Relaxed structures: Co3S4

A uniaxial stress strained Co3S4 along [001]. Positive strain is tensile. The atoms and the rest of the lattice relaxed, so that the only stress is the imposed one.

Co3S4 (Fd-3m), -1.5% uniaxial strain along [001], relaxed in PBEsol (VASP):
{"group": "I4_1/amd", "origin": 2, "cell": {"a": 6.502, "c": 9.013}, "sites": [["Co", "4a", 0, 0.25, 0.875], ["Co", "8d", 0, 0, 0.5], ["S", "16h", 0, 0.0165, 0.2543]]}

Co3S4 (Fd-3m), -0.75% uniaxial strain along [001], relaxed in PBEsol (VASP):
{"group": "I4_1/amd", "origin": 2, "cell": {"a": 6.485, "c": 9.081}, "sites": [["Co", "4a", 0, 0.25, 0.875], ["Co", "8d", 0, 0, 0.5], ["S", "16h", 0, 0.0152, 0.2556]]}

Co3S4 (Fd-3m), +0.75% uniaxial strain along [001], relaxed in PBEsol (VASP):
{"group": "I4_1/amd", "origin": 2, "cell": {"a": 6.452, "c": 9.219}, "sites": [["Co", "4a", 0, 0.25, 0.875], ["Co", "8d", 0, 0, 0.5], ["S", "16h", 0, 0.0127, 0.2583]]}

Co3S4 (Fd-3m), +1.5% uniaxial strain along [001], relaxed in PBEsol (VASP):
{"group": "I4_1/amd", "origin": 2, "cell": {"a": 6.436, "c": 9.287}, "sites": [["Co", "4a", 0, 0.25, 0.875], ["Co", "8d", 0, 0, 0.5], ["S", "16h", 0, 0.0116, 0.2595]]}

Co3S4 (Fd-3m), +1.5% uniaxial strain along [001], relaxed in r2SCAN (VASP):
{"group": "I4_1/amd", "origin": 2, "cell": {"a": 6.509, "c": 9.391}, "sites": [["Co", "4a", 0, 0.25, 0.875], ["Co", "8d", 0, 0, 0.5], ["S", "16h", 0, 0.0123, 0.2598]]}

Co3S4 (Fd-3m), +1.5% uniaxial strain along [001], other dimensions held, relaxed in PBEsol (VASP):
{"group": "I4_1/amd", "origin": 2, "cell": {"a": 6.468, "c": 9.287}, "sites": [["Co", "4a", 0, 0.25, 0.875], ["Co", "8d", 0, 0, 0.5], ["S", "16h", 0, 0.0124, 0.2589]]}
